Relaxed structures: Ta2Mo2CN3

One point defect at a time was put into Ta2Mo2CN3: Ta-on-Mo antisite (next to 3 C and 3 N); Mo vacancy (next to 6 N). The perfect cell has 32 atoms. Its lattice was held, and the atoms relaxed.

Ta2Mo2CN3 (P3m1), relaxed in r2SCAN (VASP):
{"group": "P3m1", "cell": {"a": 2.91, "c": 11.534}, "sites": [["C", "1a", 0, 0, 0.8779], ["Mo", "1b", "1/3", "2/3", 0.499], ["Mo", "1b", "1/3", "2/3", 0.9978], ["N", "1a", 0, 0, 0.3742], ["N", "1c", "2/3", "1/3", 0.1286], ["N", "1c", "2/3", "1/3", 0.6228], ["Ta", "1b", "1/3", "2/3", 0.2498], ["Ta", "1b", "1/3", "2/3", 0.7499]]}

Ta2Mo2CN3 (P3m1), relaxed in PBEsol (VASP):
{"group": "P3m1", "cell": {"a": 2.888, "c": 11.484}, "sites": [["C", "1a", 0, 0, 0.8784], ["Mo", "1b", "1/3", "2/3", 0.499], ["Mo", "1b", "1/3", "2/3", 0.9986], ["N", "1a", 0, 0, 0.3755], ["N", "1c", "2/3", "1/3", 0.1272], ["N", "1c", "2/3", "1/3", 0.6218], ["Ta", "1b", "1/3", "2/3", 0.2499], ["Ta", "1b", "1/3", "2/3", 0.7496]]}

A neutral Ta-on-Mo antisite (next to 3 C and 3 N) in Ta2Mo2CN3 (P3m1), 32-atom cell, relaxed in r2SCAN (VASP) (doubtful: the cells may differ in a second way, such as a distortion that only some of them made, so their differences needn't come from the stated change):
{"group": "P3m1", "cell": {"a": 5.82, "c": 11.534}, "sites": [["C", "1b", "1/3", "2/3", 0.1253], ["C", "3d", 0.3368, 0.1684, 0.1224], ["Mo", "1a", 0, 0, 0.4997], ["Mo", "3d", 0.0066, 0.5033, 0.0028], ["Mo", "3d", 0.0229, 0.5114, 0.5012], ["N", "1b", "1/3", "2/3", 0.6315], ["N", "1c", "2/3", "1/3", 0.3847], ["N", "1c", "2/3", "1/3", 0.874], ["N", "3d", 0.1662, 0.3323, 0.8703], ["N", "3d", 0.1664, 0.3328, 0.3764], ["N", "3d", 0.3341, 0.167, 0.6226], ["Ta", "1a", 0, 0, 0.2502], ["Ta", "1a", 0, 0, 0.7469], ["Ta", "1a", 0, 0, 0.9997], ["Ta", "3d", 0.5021, 0.0043, 0.2506], ["Ta", "3d", 0.504, 0.008, 0.7496]]}

A neutral Ta-on-Mo antisite (next to 3 C and 3 N) in Ta2Mo2CN3 (P3m1), 32-atom cell, relaxed in PBEsol (VASP):
{"group": "P3m1", "cell": {"a": 5.775, "c": 11.484}, "sites": [["C", "1b", "1/3", "2/3", 0.1224], ["C", "3d", 0.3372, 0.1686, 0.1231], ["Mo", "1a", 0, 0, 0.5007], ["Mo", "3d", 0.0007, 0.5004, 0.501], ["Mo", "3d", 0.5002, 0.0005, 0.0019], ["N", "1b", "1/3", "2/3", 0.6247], ["N", "1c", "2/3", "1/3", 0.379], ["N", "1c", "2/3", "1/3", 0.8721], ["N", "3d", 0.1665, 0.3331, 0.8723], ["N", "3d", 0.1668, 0.3335, 0.3784], ["N", "3d", 0.3337, 0.1669, 0.6238], ["Ta", "1a", 0, 0, 0.251], ["Ta", "1a", 0, 0, 0.7477], ["Ta", "1a", 0, 0, 0.9995], ["Ta", "3d", 0.0002, 0.5001, 0.2509], ["Ta", "3d", 0.5007, 0.0014, 0.7495]]}

A neutral Mo vacancy (next to 6 N) in Ta2Mo2CN3 (P3m1), 32-atom cell, relaxed in r2SCAN (VASP):
{"group": "P3m1", "cell": {"a": 5.82, "c": 11.534}, "sites": [["C", "1b", "1/3", "2/3", 0.1205], ["C", "3d", 0.3296, 0.1648, 0.1239], ["Mo", "1a", 0, 0, 0.0027], ["Mo", "3d", 0.5028, 0.0057, 0.0033], ["Mo", "3d", 0.5142, 0.0284, 0.501], ["N", "1b", "1/3", "2/3", 0.6186], ["N", "1c", "2/3", "1/3", 0.3721], ["N", "1c", "2/3", "1/3", 0.8699], ["N", "3d", 0.1663, 0.3326, 0.8701], ["N", "3d", 0.1724, 0.3447, 0.38], ["N", "3d", 0.3397, 0.1698, 0.625], ["Ta", "1a", 0, 0, 0.2638], ["Ta", "1a", 0, 0, 0.7399], ["Ta", "3d", 0.0034, 0.5017, 0.7483], ["Ta", "3d", 0.0072, 0.5036, 0.2523]]}

A neutral Mo vacancy (next to 6 N) in Ta2Mo2CN3 (P3m1), 32-atom cell, relaxed in PBEsol (VASP):
{"group": "P3m1", "cell": {"a": 5.775, "c": 11.484}, "sites": [["C", "1b", "1/3", "2/3", 0.1209], ["C", "3d", 0.3298, 0.1649, 0.123], ["Mo", "1a", 0, 0, 0.0017], ["Mo", "3d", 0.5015, 0.003, 0.0022], ["Mo", "3d", 0.5111, 0.0222, 0.5009], ["N", "1b", "1/3", "2/3", 0.6197], ["N", "1c", "2/3", "1/3", 0.3747], ["N", "1c", "2/3", "1/3", 0.8721], ["N", "3d", 0.1663, 0.3326, 0.8714], ["N", "3d", 0.1724, 0.3447, 0.3802], ["N", "3d", 0.3392, 0.1696, 0.6238], ["Ta", "1a", 0, 0, 0.2627], ["Ta", "1a", 0, 0, 0.7404], ["Ta", "3d", 0.0013, 0.5007, 0.7481], ["Ta", "3d", 0.0051, 0.5025, 0.2525]]}
